Relaxed structures: CoGeO3

One point defect at a time was put into CoGeO3: O vacancy (site 2 of 3); Ge-on-Co antisite (site 2 of 2). The perfect cell has 40 atoms. Its lattice was held, and the atoms relaxed.

CoGeO3 (C2/c), spin-polarized, relaxed in r2SCAN+rVV10:
{"group": "C2/c", "cell": {"a": 9.597, "b": 8.964, "c": 5.14, "beta": 100.8}, "sites": [["Co", "4e", 0, 0.0919, 0.25], ["Co", "4e", 0, 0.2674, 0.75], ["Ge", "8f", 0.1977, 0.4056, 0.2872], ["O", "8f", 0.1174, 0.0898, 0.6342], ["O", "8f", 0.1179, 0.2537, 0.1156], ["O", "8f", 0.1372, 0.4311, 0.595]]}

A neutral O vacancy (site 2 of 3) in CoGeO3 (C2/c), 40-atom cell, spin-polarized, relaxed in PBEsol (doubtful: the result may have an error that comes from the set-up or the analysis):
39
Lattice="-3.8806 -4.4945 -4.9623 -3.8806 4.4945 -4.9623 5.8412 4.4945 -4.9117" pbc="T T T"
Co -2.227 3.622 -13.539
O -1.365 3.698 -11.708
Ge 0.385 3.637 -11.348
Co -2.688 2.193 -11.135
O -4.135 0.705 -10.371
O 1.017 2.28 -10.433
O 0.74 5.128 -10.387
O -1.837 2.256 -9.338
O -1.922 5.255 -9.257
Ge -5.36 0.936 -8.93
Ge -0.193 5.293 -8.86
Co 1.801 2.179 -8.649
Co -3.191 3.609 -8.62
Ge -1.288 0.856 -8.486
O 0.459 0.76 -8.11
O -4.654 -0.601 -8.002
O -4.388 2.193 -8.024
O 0.403 6.676 -7.972
O 0.232 3.823 -7.908
O -2.394 -2.216 -6.857
O -2.145 0.662 -6.922
O 2.712 5.152 -6.889
O 2.58 2.251 -6.845
O -2.375 3.767 -6.696
Co -3.605 2.178 -6.279
Ge -0.622 3.714 -6.329
Co 1.246 0.851 -6.243
Ge -1.752 -0.848 -6
Ge 3.137 3.654 -5.977
O -0.023 -0.763 -5.614
O -0.014 2.286 -5.53
O 4.857 3.703 -5.529
O -2.623 -0.644 -4.443
O -2.896 2.214 -4.406
O 2.212 3.84 -4.44
Co 0.712 2.36 -3.715
Ge -2.225 0.869 -3.528
O -0.509 0.795 -3.083
Co 0.287 0.81 -1.064

A neutral O vacancy (site 2 of 3) in CoGeO3 (C2/c), 40-atom cell, spin-polarized, relaxed in r2SCAN (doubtful: the result may have an error that comes from the set-up or the analysis):
39
Lattice="-3.8179 -4.5112 -5.0233 -3.8179 4.5112 -5.0233 5.8602 4.5112 -5.0608" pbc="T T T"
Co -2.089 3.6 -13.823
O -1.285 3.689 -11.926
Ge 0.44 3.65 -11.563
Co -2.575 2.079 -11.289
O 1.09 2.299 -10.661
O -4.008 0.64 -10.506
O 0.78 5.102 -10.548
O -1.72 2.232 -9.486
O -1.826 5.312 -9.377
Ge -5.198 0.922 -9.033
Ge -0.118 5.323 -9.013
Co 1.758 2.423 -8.814
Co -3.085 3.655 -8.77
Ge -1.151 0.849 -8.641
O 0.585 0.801 -8.271
O -4.286 2.185 -8.147
O 0.492 6.689 -8.139
O -4.562 -0.59 -8.032
O 0.277 3.876 -8.024
O -2.015 0.612 -7.087
O 2.784 5.131 -7.101
O 2.59 2.301 -7.016
O -2.306 -2.211 -6.941
O -2.306 3.761 -6.816
Ge -0.582 3.713 -6.442
Co 1.27 0.834 -6.295
Co -3.565 2.093 -6.332
Ge -1.67 -0.845 -6.096
Ge 3.183 3.668 -6.139
O 0.034 -0.812 -5.708
O 4.892 3.72 -5.725
O 0.022 2.302 -5.642
O -2.574 -0.599 -4.561
O 2.307 3.886 -4.585
O -2.817 2.215 -4.463
Co 0.726 2.438 -3.772
Ge -2.19 0.866 -3.586
O -0.491 0.82 -3.176
Co 0.315 0.832 -1.222

A neutral O vacancy (site 2 of 3) in CoGeO3 (C2/c), 40-atom cell, spin-polarized, relaxed in r2SCAN+rVV10 (doubtful: the result may have an error that comes from the set-up or the analysis):
39
Lattice="-3.8205 -4.482 -5.0603 -3.8205 4.482 -5.0603 5.776 4.482 -5.0317" pbc="T T T"
Co -2.159 3.603 -13.899
O -1.356 3.652 -11.972
Ge 0.36 3.621 -11.585
Co -2.623 2.064 -11.337
O 0.997 2.276 -10.671
O -4.048 0.639 -10.563
O 0.714 5.076 -10.577
O -1.767 2.228 -9.523
O -1.867 5.28 -9.41
Ge -5.227 0.914 -9.085
Ge -0.165 5.293 -9.027
Co 1.705 2.405 -8.832
Co -3.121 3.638 -8.81
Ge -1.204 0.852 -8.664
O 0.527 0.793 -8.286
O -4.32 2.173 -8.19
O -4.57 -0.591 -8.091
O 0.432 6.654 -8.145
O 0.236 3.84 -8.047
O -2.059 0.62 -7.103
O 2.691 5.102 -7.085
O -2.332 -2.199 -6.974
O 2.517 2.274 -7.011
O -2.333 3.73 -6.853
Ge -0.616 3.68 -6.461
Co -3.582 2.074 -6.371
Co 1.235 0.821 -6.306
Ge -1.7 -0.84 -6.118
Ge 3.099 3.641 -6.127
O -0.005 -0.803 -5.711
O 4.805 3.698 -5.714
O -0.022 2.276 -5.645
O -2.599 -0.6 -4.576
O 2.24 3.857 -4.564
O -2.824 2.211 -4.491
Co 0.706 2.427 -3.778
Ge -2.205 0.866 -3.603
O -0.512 0.816 -3.178
Co 0.3 0.822 -1.222

A neutral Ge-on-Co antisite (site 2 of 2) in CoGeO3 (C2/c), 40-atom cell, spin-polarized, relaxed in PBEsol:
{"group": "C2", "cell": {"a": 12.599, "b": 8.989, "c": 9.722, "beta": 128.32}, "sites": [["Co", "2a", 0, 0.1169, 0], ["Co", "2a", 0, 0.4681, 0], ["Co", "2b", 0, 0.9737, 0.5], ["Co", "4c", 0.2344, 0.2832, 0.2338], ["Co", "4c", 0.2441, 0.1333, 0.7393], ["Ge", "2b", 0, 0.6163, 0.5], ["Ge", "4c", 0.0161, 0.7765, 0.8175], ["Ge", "4c", 0.0173, 0.2807, 0.3187], ["Ge", "4c", 0.2293, 0.9724, 0.4278], ["Ge", "4c", 0.2387, 0.4649, 0.9418], ["O", "4c", 0.0507, 0.2896, 0.168], ["O", "4c", 0.0619, 0.7879, 0.6762], ["O", "4c", 0.0657, 0.1246, 0.6869], ["O", "4c", 0.0711, 0.6237, 0.1909], ["O", "4c", 0.0743, 0.9438, 0.2105], ["O", "4c", 0.0834, 0.4412, 0.7286], ["O", "4c", 0.1693, 0.3126, 0.5384], ["O", "4c", 0.1725, 0.7973, 0.0337], ["O", "4c", 0.1793, 0.1186, 0.06], ["O", "4c", 0.1921, 0.9588, 0.5753], ["O", "4c", 0.1947, 0.4652, 0.082], ["O", "4c", 0.1994, 0.6381, 0.5709]]}

A neutral Ge-on-Co antisite (site 2 of 2) in CoGeO3 (C2/c), 40-atom cell, spin-polarized, relaxed in r2SCAN:
{"group": "C2", "cell": {"a": 12.619, "b": 9.022, "c": 9.678, "beta": 127.01}, "sites": [["Co", "2a", 0, 0.1048, 0], ["Co", "2a", 0, 0.4639, 0], ["Co", "2b", 0, 0.9709, 0.5], ["Co", "4c", 0.2445, 0.2848, 0.2432], ["Co", "4c", 0.2459, 0.143, 0.7423], ["Ge", "2b", 0, 0.6118, 0.5], ["Ge", "4c", 0.0127, 0.7769, 0.8148], ["Ge", "4c", 0.016, 0.281, 0.3147], ["Ge", "4c", 0.2321, 0.9728, 0.4321], ["Ge", "4c", 0.2403, 0.4657, 0.945], ["O", "4c", 0.055, 0.2842, 0.1699], ["O", "4c", 0.0558, 0.7832, 0.6714], ["O", "4c", 0.0653, 0.1275, 0.6842], ["O", "4c", 0.0707, 0.6251, 0.1892], ["O", "4c", 0.0813, 0.9397, 0.2194], ["O", "4c", 0.0901, 0.434, 0.7408], ["O", "4c", 0.1638, 0.318, 0.5296], ["O", "4c", 0.1652, 0.8035, 0.0238], ["O", "4c", 0.1814, 0.1187, 0.0627], ["O", "4c", 0.1919, 0.9637, 0.5757], ["O", "4c", 0.1965, 0.4658, 0.0854], ["O", "4c", 0.1986, 0.637, 0.5666]]}

A neutral Ge-on-Co antisite (site 2 of 2) in CoGeO3 (C2/c), 40-atom cell, spin-polarized, relaxed in r2SCAN+rVV10:
{"group": "C2", "cell": {"a": 12.681, "b": 8.964, "c": 9.597, "beta": 127.22}, "sites": [["Co", "2a", 0, 0.1038, 0], ["Co", "2a", 0, 0.4623, 0], ["Co", "2b", 0, 0.9712, 0.5], ["Co", "4c", 0.2454, 0.2861, 0.2472], ["Co", "4c", 0.2462, 0.1444, 0.7434], ["Ge", "2b", 0, 0.6115, 0.5], ["Ge", "4c", 0.0137, 0.7758, 0.8165], ["Ge", "4c", 0.0158, 0.2807, 0.315], ["Ge", "4c", 0.231, 0.9725, 0.4303], ["Ge", "4c", 0.2405, 0.4665, 0.9451], ["O", "4c", 0.0557, 0.2826, 0.1707], ["O", "4c", 0.0566, 0.7844, 0.6725], ["O", "4c", 0.0662, 0.1272, 0.6853], ["O", "4c", 0.0711, 0.6237, 0.1906], ["O", "4c", 0.0797, 0.9395, 0.2162], ["O", "4c", 0.089, 0.4353, 0.7394], ["O", "4c", 0.165, 0.3172, 0.532], ["O", "4c", 0.1671, 0.8023, 0.0271], ["O", "4c", 0.1804, 0.1193, 0.0612], ["O", "4c", 0.1904, 0.9641, 0.5741], ["O", "4c", 0.1957, 0.4668, 0.0847], ["O", "4c", 0.1984, 0.6373, 0.567]]}
